Crystal record: Ca2TiRuO6 (Pmm2)

Ca2TiRuO6 was derived from Ba2TiRuO6 (Pm; itself made from BaTiO3 by substitution) by replacing Ba by Ca.

Structure relaxed by PBEsol in the program VASP. Also run on that structure: the hybrid HSE06 (VASP). Relaxed separately: the machine-learned potential MACE-MPA-0.

Computing times, on virtual CPUs of a shared server
Method | k-points | One run
PBEsol (VASP) | 8×8×4 | 2 min on 12 CPUs
revTPSS (VASP) | 8×8×4 | 7.1 min on 12 CPUs
HSE06 (VASP) | 5×5×2 | 46 min on 16 CPUs
MACE-MPA-0 | n/a | under 1 s on 1 CPU
One run is the wall time to compute the 10-atom cell from scratch, at fixed geometry with those k-points, plus any analysis of its bands, orbitals and charges, which differs between methods.

A machine-learned potential finds that this structure, once disturbed, distorts and gains at least 87 meV per atom. The density of states is a broadened average over interpolated bands, and can be 20% or more from the value at the Fermi level itself. The spins were started parallel, and another order may lie lower.

data_Ca2TiRuO6
_symmetry_space_group_name_H-M 'Pmm2'
_symmetry_Int_Tables_number 25
_cell_length_a 3.833
_cell_length_b 7.76
_cell_length_c 3.857
_cell_angle_alpha 90
_cell_angle_beta 90
_cell_angle_gamma 90
loop_
_atom_site_label
_atom_site_fract_x
_atom_site_fract_y
_atom_site_fract_z
O1 0.5 0 0.9893
O2 0.5 0.2458 0.4795
O3 0 0 0.4662
O4 0.5 0.5 0.9835
O5 0 0.5 0.4653
Ti1 0.5 0 0.511
Ru1 0.5 0.5 0.4861
Ca1 0 0.2417 0.0497

Property | PBEsol | HSE06 | MACE-MPA-0
Formation energy (eV/atom) | −2.533 | n/a | −2.536
Spin moment per atom (μB) | 0.07 | 0.20 | n/a
Volume per atom (Å³) | 11.47 | n/a | 12.09
Density of states at E_F (states/eV per atom) | 0.33 | n/a | n/a

It has no band gap in PBEsol, and the states at the Fermi level are mainly Ru d and O p. With 11×11×5 k-points in place of 8×8×4, PBEsol gives a spin moment per atom of 0.02 μB.

At 0 K, MACE-MPA-0 finds almost no stiffness against one strain.